Hexagonal Mg5Co9As7 from first principles

This crystal was built from Mg5Co9P7 (P-6; itself made from Mg5Ni9P7 by substitution) by replacing P by As.

How was it computed?
We optimised the atoms and lattice with plane-wave PBEsol in VASP, keeping the symmetry. For comparison we relaxed it with the machine-learned potential PET-OMat-S.

Computing times, on virtual CPUs of a shared server
Method | k-points | One run
PBEsol (VASP) | 4×4×9 | 2 min on 4 CPUs
r2SCAN (VASP) | 4×4×9 | 5.1 min on 8 CPUs
PET-OMat-S | n/a | under 1 s on 1 CPU
One run is the wall time to compute the 21-atom cell from scratch, at fixed geometry with those k-points, plus any analysis of its bands, orbitals and charges, which differs between methods.

The density of states is a broadened average over interpolated bands, and can be 20% or more from the value at the Fermi level itself. The properties listed below are for a state with no moment on Co.

What does the calculation predict?
Property | PBEsol | PET-OMat-S
Formation energy (eV/atom) | −0.365 | −0.305
Volume per atom (Å³) | 13.63 | 14.14
Bulk modulus (GPa) | n/a | 125
Density of states within 0.4 eV of E_F (states/eV per atom) | 0.72 | n/a

It has no band gap in PBEsol, and the states at the Fermi level are mainly Co d.

What is known of its stability?
At 0 K, PET-OMat-S finds no imaginary vibration in a supercell of 42 atoms.

Where are the atoms?
The crystal is hexagonal (P-6). Its primitive cell in POSCAR format:
Mg5Co9As7
1.0
0 4.7267 -8.1869
0 4.7267 8.1869
3.6976 0 0
Mg As Co
5 7 9
Direct
0.4424 0.8943 0
0.1057 0.5481 0
0.4519 0.5576 0
0 0 0.5
0.6667 0.3333 0
0.2061 0.9565 0
0.0435 0.2496 0
0.7504 0.7939 0
0.3333 0.6667 0.5
0.6431 0.0948 0.5
0.9052 0.5484 0.5
0.4516 0.3569 0.5
0.3943 0.095 0.5
0.905 0.2992 0.5
0.7008 0.6057 0.5
0.9454 0.7208 0
0.2792 0.2245 0
0.7755 0.0546 0
0.1632 0.7892 0.5
0.2108 0.374 0.5
0.626 0.8368 0.5